Relaxed structures: LiSi2N3

Shear strain was applied to LiSi2N3 between [100] and [001]. The strain is the decrease of the right angle between them, in hundredths of a radian. Indices refer to the conventional cell of the ordered crystal (Cmc21). Only the atoms relaxed in the strained cells.

LiSi2N3 (Cmc21), relaxed in LDA (VASP):
{"group": "Cmc2_1", "cell": {"a": 9.168, "b": 5.25, "c": 4.753}, "sites": [["Li", "4a", 0, 0.3401, 0.4983], ["N", "4a", 0, 0.279, 0.0702], ["N", "8b", 0.1961, 0.141, 0.6237], ["Si", "8b", 0.1653, 0.1645, 0.9869]]}

LiSi2N3 (Cmc21), relaxed in PBE+D3(BJ) (Quantum ESPRESSO):
{"group": "Cmc2_1", "cell": {"a": 9.186, "b": 5.271, "c": 4.774}, "sites": [["Li", "4a", 0, 0.3402, 0.4984], ["N", "4a", 0, 0.2801, 0.0706], ["N", "8b", 0.1956, 0.1414, 0.6234], ["Si", "8b", 0.1652, 0.1644, 0.9869]]}

LiSi2N3 (Cmc21), +1.12% shear strain between [100] and [001], relaxed in LDA (VASP):
{"group": "Cc", "cell": {"a": 9.168, "b": 5.25, "c": 4.753, "beta": 90.64}, "sites": [["Li", "4a", 0.4999, 0.1598, 0.9983], ["N", "4a", 0.0003, 0.279, 0.0702], ["N", "4a", 0.1961, 0.1412, 0.6235], ["N", "4a", 0.304, 0.3591, 0.1238], ["Si", "4a", 0.1651, 0.1645, 0.9863], ["Si", "4a", 0.3345, 0.3355, 0.4876]]}

LiSi2N3 (Cmc21), +1.12% shear strain between [100] and [001], relaxed in PBE+D3(BJ) (Quantum ESPRESSO):
{"group": "Cc", "cell": {"a": 9.186, "b": 5.271, "c": 4.775, "beta": 90.64}, "sites": [["Li", "4a", 0.4999, 0.1597, 0.9984], ["N", "4a", 0.0003, 0.2801, 0.0706], ["N", "4a", 0.1957, 0.1415, 0.6233], ["N", "4a", 0.3045, 0.3587, 0.1236], ["Si", "4a", 0.165, 0.1644, 0.9863], ["Si", "4a", 0.3347, 0.3356, 0.4876]]}

LiSi2N3 (Cmc21), +2.25% shear strain between [100] and [001], relaxed in LDA (VASP):
{"group": "Cc", "cell": {"a": 9.168, "b": 5.25, "c": 4.753, "beta": 91.29}, "sites": [["Li", "4a", 0.4999, 0.1598, 0.9981], ["N", "4a", 0.0007, 0.279, 0.0702], ["N", "4a", 0.1962, 0.1412, 0.6234], ["N", "4a", 0.304, 0.3593, 0.124], ["Si", "4a", 0.1649, 0.1645, 0.9856], ["Si", "4a", 0.3343, 0.3355, 0.4883]]}

LiSi2N3 (Cmc21), +2.25% shear strain between [100] and [001], relaxed in PBE+D3(BJ) (Quantum ESPRESSO):
{"group": "Cc", "cell": {"a": 9.187, "b": 5.271, "c": 4.775, "beta": 91.29}, "sites": [["Li", "4a", 0.4998, 0.1597, 0.9983], ["N", "4a", 0.0007, 0.2801, 0.0706], ["N", "4a", 0.1957, 0.1416, 0.6232], ["N", "4a", 0.3045, 0.3589, 0.1238], ["Si", "4a", 0.1648, 0.1644, 0.9856], ["Si", "4a", 0.3345, 0.3355, 0.4882]]}

LiSi2N3 (Cmc21), +3.38% shear strain between [100] and [001], relaxed in LDA (VASP):
{"group": "Cc", "cell": {"a": 9.169, "b": 5.25, "c": 4.754, "beta": 91.94}, "sites": [["Li", "4a", 0.4998, 0.1596, 0.998], ["N", "4a", 0.001, 0.279, 0.0703], ["N", "4a", 0.1963, 0.1413, 0.6233], ["N", "4a", 0.304, 0.3595, 0.1242], ["Si", "4a", 0.1647, 0.1644, 0.9849], ["Si", "4a", 0.3342, 0.3355, 0.4889]]}

LiSi2N3 (Cmc21), +3.38% shear strain between [100] and [001], relaxed in PBE+D3(BJ) (Quantum ESPRESSO):
{"group": "Cc", "cell": {"a": 9.187, "b": 5.271, "c": 4.775, "beta": 91.94}, "sites": [["Li", "4a", 0.4997, 0.1595, 0.9982], ["N", "4a", 0.001, 0.2801, 0.0706], ["N", "4a", 0.1958, 0.1417, 0.6231], ["N", "4a", 0.3045, 0.3591, 0.124], ["Si", "4a", 0.1646, 0.1644, 0.985], ["Si", "4a", 0.3343, 0.3355, 0.4889]]}
